Relaxed structures: ZrPd2Cu

Films of ZrPd2Cu were cut with (001) or (100) faces. Each has the bulk's composition, and bare surfaces. Indices refer to the conventional cell of the ordered crystal (Pmmn). The in-plane lattice was held at the bulk's, and all atoms relaxed.

ZrPd2Cu (Pmmn), relaxed in PBEsol:
{"group": "Pmmn", "origin": 2, "cell": {"a": 4.556, "b": 5.526, "c": 4.83}, "sites": [["Cu", "2b", 0.25, 0.75, 0.1891], ["Pd", "4e", 0.25, 0.0002, 0.6723], ["Zr", "2a", 0.25, 0.25, 0.1564]]}

ZrPd2Cu (Pmmn), relaxed in r2SCAN+rVV10:
{"group": "Pmmn", "origin": 2, "cell": {"a": 4.573, "b": 5.545, "c": 4.845}, "sites": [["Cu", "2b", 0.25, 0.75, 0.1906], ["Pd", "4e", 0.25, 0.0001, 0.6725], ["Zr", "2a", 0.25, 0.25, 0.1559]]}

The (001) surface of ZrPd2Cu (Pmmn), 9.7 Å film, relaxed in r2SCAN:
16
Lattice="4.592 0 0 0 5.5683 0 0 0 21.1508" pbc="T T F"
Zr 2.296 2.784 6.703
Cu 2.296 0 6.801
Pd 0 1.341 7.246
Pd 0 4.227 7.246
Pd 2.296 1.386 9.041
Pd 2.296 4.182 9.041
Cu 0 2.784 9.544
Zr 0 0 9.786
Zr 2.296 2.784 11.365
Cu 2.296 0 11.607
Pd 0 1.398 12.11
Pd 0 4.17 12.11
Pd 2.296 1.443 13.905
Pd 2.296 4.125 13.905
Cu 0 2.784 14.35
Zr 0 0 14.448

The (001) surface of ZrPd2Cu (Pmmn), 9.7 Å film, relaxed in PBEsol:
16
Lattice="4.5557 0 0 0 5.5256 0 0 0 21.1508" pbc="T T F"
Zr 2.278 2.763 6.703
Cu 2.278 0 6.814
Pd 0 1.337 7.285
Pd 0 4.189 7.285
Pd 2.278 1.379 9.041
Pd 2.278 4.146 9.041
Cu 0 2.763 9.584
Zr 0 0 9.796
Zr 2.278 2.763 11.354
Cu 2.278 0 11.567
Pd 0 1.384 12.11
Pd 0 4.142 12.11
Pd 2.278 1.426 13.866
Pd 2.278 4.099 13.866
Cu 0 2.763 14.337
Zr 0 0 14.448

The (001) surface of ZrPd2Cu (Pmmn), 9.7 Å film, relaxed in r2SCAN+rVV10:
16
Lattice="4.5734 0 0 0 5.5453 0 0 0 21.1508" pbc="T T F"
Zr 2.287 2.773 6.693
Cu 2.287 0 6.807
Pd 0 1.337 7.264
Pd 0 4.208 7.264
Pd 2.287 1.382 9.04
Pd 2.287 4.163 9.04
Cu 0 2.773 9.558
Zr 0 0 9.795
Zr 2.287 2.773 11.356
Cu 2.287 0 11.593
Pd 0 1.391 12.111
Pd 0 4.155 12.111
Pd 2.287 1.435 13.886
Pd 2.287 4.11 13.886
Cu 0 2.773 14.344
Zr 0 0 14.458

The (100) surface of ZrPd2Cu (Pmmn), 9.1 Å film, relaxed in r2SCAN:
16
Lattice="5.5683 0 0 0 4.8614 0 0 0 19.834" pbc="T T F"
Pd 1.44 1.4 6.48
Pd 4.129 1.4 6.48
Cu 2.784 3.842 6.533
Zr 0 3.893 6.575
Cu 0 0.882 8.701
Zr 2.784 0.736 8.757
Pd 1.389 3.254 8.795
Pd 4.18 3.254 8.795
Pd 1.396 1.607 11.039
Pd 4.173 1.607 11.039
Cu 2.784 3.979 11.133
Zr 0 4.126 11.076
Cu 0 1.02 13.301
Zr 2.784 0.968 13.259
Pd 1.345 3.462 13.354
Pd 4.224 3.462 13.354

The (100) surface of ZrPd2Cu (Pmmn), 9.1 Å film, relaxed in PBEsol:
16
Lattice="5.5256 0 0 0 4.8301 0 0 0 19.834" pbc="T T F"
Pd 1.426 1.427 6.52
Pd 4.1 1.427 6.52
Zr 0 3.904 6.584
Cu 2.763 3.852 6.555
Cu 0 0.872 8.725
Zr 2.763 0.733 8.774
Pd 1.377 3.233 8.796
Pd 4.148 3.233 8.796
Pd 1.385 1.597 11.037
Pd 4.14 1.597 11.037
Cu 2.763 3.958 11.109
Zr 0 4.097 11.06
Zr 2.763 0.926 13.25
Cu 0 0.978 13.279
Pd 1.337 3.403 13.314
Pd 4.189 3.403 13.314

The (100) surface of ZrPd2Cu (Pmmn), 9.1 Å film, relaxed in r2SCAN+rVV10:
16
Lattice="5.5453 0 0 0 4.8446 0 0 0 19.834" pbc="T T F"
Pd 1.433 1.412 6.497
Pd 4.112 1.412 6.497
Cu 2.773 3.841 6.542
Zr 0 3.895 6.571
Cu 0 0.879 8.71
Zr 2.773 0.733 8.768
Pd 1.382 3.242 8.795
Pd 4.163 3.242 8.795
Pd 1.39 1.602 11.039
Pd 4.155 1.602 11.039
Cu 2.773 3.965 11.124
Zr 0 4.111 11.066
Zr 2.773 0.949 13.263
Cu 0 1.003 13.292
Pd 1.339 3.433 13.337
Pd 4.206 3.433 13.337
